Nb3N2 (R-3m)

Nb3N2 was derived from Hf3N2 (R-3m) by replacing Hf by Nb.

The geometry is from PBE (VASP, 520 eV cutoff) under symmetry constraints. Values from the machine-learned potential SevenNet-l3i5 follow a separate relaxation.

Computing times, on virtual CPUs of a shared server
Method | k-points | One run
PBE (VASP) | 13×13×13 | 4.9 min on 2 CPUs
r2SCAN+rVV10 (VASP) | 13×13×13 | 17 min on 2 CPUs
SevenNet-l3i5 | n/a | under 1 s on 1 CPU
One run is the wall time to compute the 5-atom cell from scratch, at fixed geometry with those k-points, plus any analysis of its bands, orbitals and charges, which differs between methods.

The density of states is a broadened average over interpolated bands, and can be 20% or more from the value at the Fermi level itself.

The crystal is trigonal (R-3m). Its primitive cell in extended XYZ format, in Å:
5
Lattice="1.5572 2.6971 0 -1.5572 2.6971 0 0 -1.798 7.4849" pbc="T T T"
N 0 1.798 6.186
N 0 1.798 1.299
Nb 0 3.596 2.503
Nb 0 0 4.982
Nb 0 0 0

At 0 K, SevenNet-l3i5 finds it unstable, with imaginary vibration at the zone centre (down to 38i cm⁻¹).

Method | Formation energy (eV/atom) | Volume per atom (Å³) | Bulk modulus (GPa) | Density of states at E_F (states/eV per atom)
PBE | −0.882 | 12.57 | n/a | 0.45
SevenNet-l3i5 | −0.812 | 12.70 | 194 | n/a

It has no band gap in PBE, and the states at the Fermi level are mainly Nb d.